Relaxed structures: BaSrIr2

Superlattices of BaSrIr2 and SrCaIr2 were built with (001) interfaces. Each has n planes of Ba and then n of Ca, and n was varied. Indices refer to the conventional cell of the ordered crystal (Pmc21). Each stands free: its atoms and lattice relaxed, so the two kinds of layer share one in-plane lattice. The two pure crystals are given unstrained, in the same structure.

BaSr2CaIr4 (Pm), 1 + 1 superlattice, relaxed in PBEsol (VASP):
{"group": "Pm", "cell": {"a": 5.596, "b": 4.526, "c": 8.51, "beta": 91.76}, "sites": [["Ba", "1b", 0.4267, 0.5, 0.3255], ["Ca", "1b", 0.0825, 0.5, 0.8193], ["Ir", "1a", 0.061, 0, 0.5271], ["Ir", "1a", 0.4302, 0, 0.0143], ["Ir", "1b", 0.5557, 0.5, 0.9729], ["Ir", "1b", 0.9376, 0.5, 0.4877], ["Sr", "1a", 0.5826, 0, 0.6835], ["Sr", "1a", 0.9237, 0, 0.1696]]}

BaSr2CaIr4 (Pm), 2 + 2 superlattice, relaxed in r2SCAN (VASP):
{"group": "Pm", "cell": {"a": 5.662, "b": 4.553, "c": 17.272, "beta": 90.11}, "sites": [["Ba", "1b", 0.0804, 0.5, 0.9083], ["Ba", "1b", 0.4386, 0.5, 0.1668], ["Ca", "1b", 0.0752, 0.5, 0.4135], ["Ca", "1b", 0.4071, 0.5, 0.6551], ["Ir", "1a", 0.0604, 0, 0.2679], ["Ir", "1a", 0.0627, 0, 0.7524], ["Ir", "1a", 0.4143, 0, 0.512], ["Ir", "1a", 0.462, 0, 0.0087], ["Ir", "1b", 0.5358, 0.5, 0.4914], ["Ir", "1b", 0.5808, 0.5, 0.9892], ["Ir", "1b", 0.941, 0.5, 0.7317], ["Ir", "1b", 0.9425, 0.5, 0.2487], ["Sr", "1a", 0.5769, 0, 0.3472], ["Sr", "1a", 0.5779, 0, 0.8296], ["Sr", "1a", 0.9042, 0, 0.5853], ["Sr", "1a", 0.9402, 0, 0.0921]]}

BaSr2CaIr4 (Pm), 2 + 2 superlattice, relaxed in PBEsol (VASP):
{"group": "Pm", "cell": {"a": 5.605, "b": 4.524, "c": 17.009, "beta": 90.09}, "sites": [["Ba", "1b", 0.0818, 0.5, 0.9085], ["Ba", "1b", 0.4375, 0.5, 0.1666], ["Ca", "1b", 0.076, 0.5, 0.4136], ["Ca", "1b", 0.406, 0.5, 0.6557], ["Ir", "1a", 0.0633, 0, 0.2679], ["Ir", "1a", 0.0652, 0, 0.7528], ["Ir", "1a", 0.4121, 0, 0.5119], ["Ir", "1a", 0.4587, 0, 0.0092], ["Ir", "1b", 0.5381, 0.5, 0.4913], ["Ir", "1b", 0.5809, 0.5, 0.9891], ["Ir", "1b", 0.9389, 0.5, 0.7322], ["Ir", "1b", 0.942, 0.5, 0.2478], ["Sr", "1a", 0.5783, 0, 0.3465], ["Sr", "1a", 0.5795, 0, 0.83], ["Sr", "1a", 0.9022, 0, 0.5851], ["Sr", "1a", 0.9394, 0, 0.0919]]}

SrCaIr2 (Pmc21), relaxed in PBEsol (VASP):
{"group": "Pmc2_1", "cell": {"a": 4.488, "b": 5.502, "c": 8.293}, "sites": [["Ca", "2b", 0.5, 0.3335, 0.3203], ["Ir", "2a", 0, 0.3283, 0.022], ["Ir", "2b", 0.5, 0.1966, 0.9809], ["Sr", "2a", 0, 0.1643, 0.6768]]}
